Relaxed structures: AlFeP2S6

A uniaxial stress strained a sheet of AlFeP2S6 along a shortest lattice vector. Positive strain is tensile. The atoms and the rest of the lattice relaxed, so that the only stress is the imposed one.

A sheet of AlFeP2S6, -2.4% uniaxial strain along a shortest lattice vector, spin-polarized, relaxed in PBEsol (GPAW):
10
Lattice="5.7177 0 0 -2.8588 5.1131 0 0 0 16.0985" pbc="T T F"
S 3.707 0.03 6.534
S 0.998 1.753 6.533
S 3.824 3.333 6.527
P 2.856 5.108 6.956
Al 2.859 1.719 8.049
Fe 0 3.399 8.049
P -2.856 5.108 9.143
S 2.011 0.03 9.564
S 4.72 1.753 9.566
S 1.893 3.333 9.571

A sheet of AlFeP2S6, -1.2% uniaxial strain along a shortest lattice vector, spin-polarized, relaxed in PBEsol (GPAW):
10
Lattice="5.788 0 0 -2.894 5.0927 0 0 0 16.0985" pbc="T T F"
S 3.77 0.027 6.538
S 1.016 1.747 6.537
S 3.873 3.32 6.534
P 2.892 5.09 6.956
Al 2.894 1.705 8.049
Fe 0 3.389 8.049
P -2.892 5.09 9.142
S 2.018 0.027 9.561
S 4.772 1.747 9.561
S 1.915 3.32 9.564

A sheet of AlFeP2S6, +1.2% uniaxial strain along a shortest lattice vector, spin-polarized, relaxed in PBEsol (GPAW):
10
Lattice="5.9286 0 0 -2.9643 5.0549 0 0 0 16.0985" pbc="T T F"
S 3.895 0.02 6.545
S 1.051 1.737 6.546
S 3.969 3.295 6.548
P 0.002 0.002 6.957
Al 2.964 1.678 8.049
Fe 0 3.38 8.049
P 5.927 0.002 9.142
S 2.034 0.02 9.553
S 4.878 1.737 9.553
S 1.959 3.295 9.551

A sheet of AlFeP2S6, +2.4% uniaxial strain along a shortest lattice vector, spin-polarized, relaxed in PBEsol (GPAW):
10
Lattice="5.9989 0 0 -2.9994 5.0388 0 0 0 16.0985" pbc="T T F"
S 3.955 0.016 6.551
S 1.064 1.734 6.551
S 4.016 3.285 6.554
P 0.003 0.004 6.957
Al 2.999 1.666 8.049
Fe 0 3.375 8.049
P 5.996 0.004 9.141
S 2.044 0.016 9.548
S 4.935 1.734 9.548
S 1.983 3.285 9.545

A sheet of AlFeP2S6, +2.4% uniaxial strain along a shortest lattice vector, other dimensions held, spin-polarized, relaxed in PBEsol (GPAW):
10
Lattice="5.9989 0 0 -2.9994 5.0734 0 0 0 16.0985" pbc="T T F"
S 3.953 0.016 6.555
S 1.06 1.74 6.555
S 4.014 3.312 6.557
P 0.002 0.003 6.958
Al 2.999 1.681 8.049
Fe 0 3.396 8.049
P -0.002 0.003 9.141
S 2.046 0.016 9.543
S 4.939 1.74 9.544
S 1.985 3.312 9.541
